Crystal record: LiBaIrH6 (F-43m)

LiBaIrH6 was modelled from NaBaIrH6 (F-43m) by replacing Na by Li.

Structure relaxed by r2SCAN in our DFT code. Also run on that structure: the hybrid HSE06 (Quantum ESPRESSO). Relaxed separately: PBEsol (VASP).

Computing times, on virtual CPUs of a shared AMD EPYC server
Method | k-points | One run
r2SCAN (our DFT code) | 6×6×6 | 18 s on 1 CPU
PBEsol (VASP) | 6×6×6 | not given
TASK (VASP) | 6×6×6 | not given
revTPSS (VASP) | 6×6×6 | not given
HSE06 (Quantum ESPRESSO) | 4×4×4 | not given
DD-RSH-CAM (our DFT code) | 4×4×4 | 43 s on 1 CPU
RPA@r2SCAN (VASP) | n/a | not given
HSE06+BSE (VASP) | 5×5×5 | not given
One run is the wall time to compute the 9-atom cell from scratch, at fixed geometry with those k-points, plus any analysis of its bands, orbitals and charges, which differs between methods. One run of DD-RSH-CAM (our DFT code) leaves out the run for its permittivity. The time of a method with +BSE in its name includes its semilocal bands and screening, but not the run whose gap it borrows. The RPA's time for a cell covers about twenty starts of its program, on the primitive cell and several k-meshes, which count as one run.

A machine-learned potential finds that this structure, once disturbed, distorts and gains at least 33 meV per atom. Spin-orbit coupling is left out of the properties listed below, though the crystal holds Ir.

The crystal is cubic (F-43m). Its primitive cell in extended XYZ format, in Å:
9
Lattice="0 3.8437 3.8437 3.8437 0 3.8437 3.8437 3.8437 0" pbc="T T T"
H 4.094 5.766 5.766
H 5.766 5.766 7.437
H 7.437 5.766 5.766
H 5.766 5.766 4.094
H 5.766 4.094 5.766
H 5.766 7.437 5.766
Li 0 0 0
Ba 3.844 3.844 3.844
Ir 5.766 5.766 5.766

At 0 K, r2SCAN finds it unstable, with imaginary vibration at the zone centre (down to 57i cm⁻¹), though local-orbital PBEsol in the program CP2K finds no imaginary vibration at the zone centre. The RPA's numerical error is about 5 meV per atom in a crystal with a clear gap and 15 in one without, or at times three times that, so it doesn't resolve smaller differences. In RPA@r2SCAN (VASP), at the r2SCAN geometry, this crystal's formation energy from the elements is −0.492 eV/atom.

Property | Method and value
Band gap (eV) | r2SCAN gives 3.61, HSE06 gives 4.47, PBEsol gives 3.09
Formation energy (eV/atom) | r2SCAN gives −0.584, PBEsol gives −0.545
Volume per atom (Å³) | r2SCAN gives 12.62, PBEsol gives 12.10
Harmonic-mean electron mass (m_e) | r2SCAN gives 0.617, PBEsol gives 0.597
Mean electronic permittivity | r2SCAN gives 3.61, PBEsol gives 4.06
Highest TO phonon at Γ (cm⁻¹) | r2SCAN gives 2047, PBEsol gives 2016

In r2SCAN the gap is nearly direct; the valence edge is mainly Ir d; the conduction edge is mainly H s and Ir d. The hybrid DD-RSH-CAM in our DFT code disagrees on the band gap, giving 5.96 eV. Excitons were added by the Bethe-Salpeter equation (HSE06+BSE, in VASP), on PBEsol bands moved rigidly to the gap of HSE06. In tests, such excitons' binding energies lay up to 35% above those of published calculations. The ions are held still. In a polar crystal their screening weakens the real binding, at times severalfold if it is well under 1 eV. The equation's k-mesh and limited bands can put its refractive index 5% off, or 10% near the absorption edge. HSE06's gap is often 1 to 3 eV too narrow in a wide-gap crystal, and about 1 eV in a thin film, which puts the excitons too low by as much, and an index up to 15% too high. In HSE06+BSE, the lowest direct exciton's binding energy is 0.97 eV and the mean refractive index at 589 nm is 2.19. The binding energy counts from the smallest direct gap, and that exciton is dark or weak.